Monoclinic Pt3SSe3Te2 from first principles

The starting structure is that of PtSe2 (P-3m1), with 1/6 of the Se replaced by S and 1/3 of the Se replaced by Te in one ordered arrangement.

Method
Structure relaxed by PBEsol in a DFT program. Relaxed separately: the machine-learned potential PET-OMAD-S.

Computing times, on virtual CPUs of a shared Intel Xeon server
Method | k-points | One run
PBEsol | 8×6×8 | 2.5 min on 8 CPUs
r2SCAN | 8×6×8 | 2.9 min on 4 CPUs
HSE06 | 5×4×5 | 7 min on 16 CPUs
PET-OMAD-S | n/a | under 1 s on 1 CPU
One run is the wall time to compute the 9-atom cell from scratch, at fixed geometry with those k-points, plus any analysis of its bands, orbitals and charges, which differs between methods.

The formation energy's elemental references include the S8 molecule. The density of states is a broadened average over interpolated bands, and can be 20% or more from the value at the Fermi level itself.

Structure
The crystal is monoclinic (Cm). Its primitive cell in POSCAR format:
Pt3SSe3Te2
1.0
0 3.826 0
0.0345 0 4.9739
9.9278 -1.913 0.0576
S Se Te Pt
1 3 2 3
Direct
0.8911 0.7847 0.7822
0.4427 0.2837 0.8854
0.7791 0.24 0.5582
0.1091 0.2464 0.2181
0.226 0.7093 0.452
0.5522 0.7264 0.1043
0.9955 0.0163 0.9909
0.3373 0.0001 0.6746
0.6671 0.9929 0.3342

Stability
At 0 K, PET-OMAD-S finds no imaginary vibration in a supercell of 72 atoms.

Properties
Formation energy (eV/atom): PBEsol gives −0.392, PET-OMAD-S gives −0.382
Volume per atom (Å³): PBEsol gives 20.99, PET-OMAD-S gives 21.14
Bulk modulus (GPa): PET-OMAD-S gives 59
Density of states at E_F (states/eV per atom): PBEsol gives 0.33

It has no band gap in PBEsol, and the states at the Fermi level are mainly Pt d, Se p and Te p.